Ca3Ru2O7 (I4/mmm)

Ca3Ru2O7 was built from Sr3Ru2O7 (I4/mmm) by replacing Sr by Ca.

Quantum ESPRESSO relaxed the cell in PBE, with GBRV 1.5 ultrasoft PBE pseudopotentials, cutoffs of 40 Ry for the orbitals and 320 Ry for the density, and Gaussian smearing of 0.1 eV. That geometry also served for r2SCAN (VASP). A copy was also relaxed with the machine-learned potential MACE-MPA-0.

Computing times, on virtual CPUs of a shared server
Method | k-points | One run
PBE (Quantum ESPRESSO) | 8×8×8 | 2.2 min on 16 CPUs
r2SCAN (VASP) | 8×8×8 | not given
MACE-MPA-0 | n/a | under 1 s on 1 CPU
One run is the wall time to compute the 12-atom cell from scratch, at fixed geometry with those k-points, plus any analysis of its bands, orbitals and charges, which differs between methods.

A machine-learned potential finds that this structure, once disturbed, distorts and gains at least 96 meV per atom. PBE often misses the gap of magnetic compounds like this one. The spins were started parallel, and another order may lie lower.

data_Ca3Ru2O7
_symmetry_space_group_name_H-M 'I4/mmm'
_symmetry_Int_Tables_number 139
_cell_length_a 3.92
_cell_length_b 3.92
_cell_length_c 19.593
_cell_angle_alpha 90
_cell_angle_beta 90
_cell_angle_gamma 90
loop_
_atom_site_label
_atom_site_fract_x
_atom_site_fract_y
_atom_site_fract_z
O1 0 0.5 0.099
O2 0 0 0.2018
O3 0 0 0
Ca1 0 0 0.5
Ca2 0 0 0.3151
Ru1 0 0 0.1008

Method | Formation energy (eV/atom) | Spin moment per atom (μB) | Volume per atom (Å³) | Bulk modulus (GPa)
PBE | −1.922 | 0.33 | 12.54 | n/a
MACE-MPA-0 | −2.047 | n/a | 12.60 | 152
r2SCAN | n/a | 0.34 | n/a | n/a

It has no band gap in PBE, and the states at the Fermi level are mainly Ru d and O p.

A sample of this composition has been made, with a cell that fits Cmc21 (Bao et al., 2008).

At 0 K, MACE-MPA-0 finds it unstable, with imaginary vibration at the zone centre (down to 119i cm⁻¹).